Crystal record: Fe6PtNi (P-6m2)

This crystal was derived from Co6PtNi (P-6m2; itself made from Co3Ni by substitution) by replacing Co by Fe.

VASP relaxed the cell in PBEsol, with PBE PAW potentials (Fe, Ni, Pt), a 450 eV cutoff, Gaussian smearing of 0.1 eV. A copy was also relaxed with the machine-learned potential MACE-MPA-0.

Computing times, on virtual CPUs of a shared AMD EPYC server
Method | k-points | One run
PBEsol (VASP) | 8×8×9 | 3.4 min on 4 CPUs
MACE-MPA-0 | n/a | under 1 s on 1 CPU
One run is the wall time to compute the 8-atom cell from scratch, at fixed geometry with those k-points, plus any analysis of its bands, orbitals and charges, which differs between methods.

The density of states is a broadened average over interpolated bands, and can be 20% or more from the value at the Fermi level itself. Bulk Fe6PtNi was computed with parallel spins. At its relaxed geometry under PBEsol, one antiparallel start ends within 15 meV per magnetic atom, so the true order is left open.

data_Fe6PtNi
_symmetry_space_group_name_H-M 'P-6m2'
_symmetry_Int_Tables_number 187
_cell_length_a 5.008
_cell_length_b 5.008
_cell_length_c 3.977
_cell_angle_alpha 90
_cell_angle_beta 90
_cell_angle_gamma 120
loop_
_atom_site_label
_atom_site_fract_x
_atom_site_fract_y
_atom_site_fract_z
Fe1 0.1561 0.3122 0
Fe2 0.3249 0.1625 0.5
Ni1 0.6667 0.3333 0
Pt1 0.3333 0.6667 0.5

Property | Method and value
Formation energy (eV/atom) | PBEsol gives 0.049, MACE-MPA-0 gives 0.015
Spin moment per atom (μB) | PBEsol gives 0.77
Volume per atom (Å³) | PBEsol gives 10.80, MACE-MPA-0 gives 12.49
Bulk modulus (GPa) | MACE-MPA-0 gives 140
Density of states at E_F (states/eV per atom) | PBEsol gives 1.52

It has no band gap in PBEsol, and the states at the Fermi level are mainly Fe d.

At 0 K, MACE-MPA-0 finds no imaginary vibration in a supercell of 64 atoms. In PBEsol it is unstable against its elements.